Relaxed structures: Sn7Si

In Sn7Si, every Si atom was replaced by C or Ge. Each began in the structure of Sn7Si, and the atoms and the lattice relaxed within its symmetry.

Sn7Si (Cm), relaxed in PBE (CP2K):
{"group": "Cm", "cell": {"a": 17.109, "b": 4.602, "c": 7.977, "beta": 117.66}, "sites": [["Si", "2a", 0.0311, 0.5, 0.8675], ["Sn", "2a", 0.031, 0, 0.3619], ["Sn", "2a", 0.2093, 0.5, 0.046], ["Sn", "2a", 0.2191, 0, 0.5494], ["Sn", "2a", 0.2777, 0, 0.9446], ["Sn", "2a", 0.286, 0.5, 0.4518], ["Sn", "2a", 0.4687, 0, 0.1208], ["Sn", "2a", 0.4772, 0.5, 0.6582]]}

Sn7C (Cm), unstable to distortion according to a learned potential, relaxed in r2SCAN (VASP):
{"group": "Cm", "cell": {"a": 16.104, "b": 4.391, "c": 7.482, "beta": 116.16}, "sites": [["C", "2a", 0.0337, 0.5, 0.8804], ["Sn", "2a", 0.024, 0, 0.3634], ["Sn", "2a", 0.1903, 0.5, 0.0268], ["Sn", "2a", 0.2147, 0, 0.526], ["Sn", "2a", 0.2738, 0, 0.9317], ["Sn", "2a", 0.2986, 0.5, 0.4525], ["Sn", "2a", 0.4716, 0, 0.0991], ["Sn", "2a", 0.4933, 0.5, 0.7201]]}

Sn7C (Cm), unstable to distortion according to a learned potential, relaxed in PBEsol (VASP):
{"group": "Cm", "cell": {"a": 15.587, "b": 4.43, "c": 7.279, "beta": 114.37}, "sites": [["C", "2a", 0.0368, 0.5, 0.8971], ["Sn", "2a", 0.0065, 0, 0.7662], ["Sn", "2a", 0.0117, 0, 0.3697], ["Sn", "2a", 0.1934, 0.5, 0.0275], ["Sn", "2a", 0.2072, 0, 0.4789], ["Sn", "2a", 0.2667, 0, 0.8972], ["Sn", "2a", 0.3122, 0.5, 0.4581], ["Sn", "2a", 0.4655, 0, 0.1053]]}

Sn7C (Cm), unstable to distortion according to a learned potential, relaxed in PBE (CP2K):
{"group": "Cm", "cell": {"a": 16.286, "b": 4.484, "c": 7.598, "beta": 115.91}, "sites": [["C", "2a", 0.0342, 0.5, 0.8813], ["Sn", "2a", 0.0224, 0, 0.3621], ["Sn", "2a", 0.1914, 0.5, 0.0276], ["Sn", "2a", 0.2137, 0, 0.5223], ["Sn", "2a", 0.2732, 0, 0.9281], ["Sn", "2a", 0.299, 0.5, 0.454], ["Sn", "2a", 0.4717, 0, 0.1003], ["Sn", "2a", 0.4945, 0.5, 0.7242]]}

Sn7Ge (Cm), relaxed in PBEsol (VASP):
{"group": "Cm", "cell": {"a": 16.841, "b": 4.538, "c": 7.853, "beta": 117.7}, "sites": [["Ge", "2a", 0.0307, 0.5, 0.8665], ["Sn", "2a", 0.031, 0, 0.3618], ["Sn", "2a", 0.2112, 0.5, 0.048], ["Sn", "2a", 0.2192, 0, 0.5494], ["Sn", "2a", 0.2778, 0, 0.945], ["Sn", "2a", 0.2859, 0.5, 0.4518], ["Sn", "2a", 0.4679, 0, 0.1237], ["Sn", "2a", 0.4763, 0.5, 0.6538]]}

Sn7Ge (Cm), relaxed in PBE (CP2K):
{"group": "Cm", "cell": {"a": 17.205, "b": 4.634, "c": 8.018, "beta": 117.69}, "sites": [["Ge", "2a", 0.0308, 0.5, 0.8666], ["Sn", "2a", 0.0314, 0, 0.362], ["Sn", "2a", 0.2116, 0.5, 0.048], ["Sn", "2a", 0.2193, 0, 0.55], ["Sn", "2a", 0.278, 0, 0.9452], ["Sn", "2a", 0.2852, 0.5, 0.4515], ["Sn", "2a", 0.4682, 0, 0.1245], ["Sn", "2a", 0.4755, 0.5, 0.6522]]}
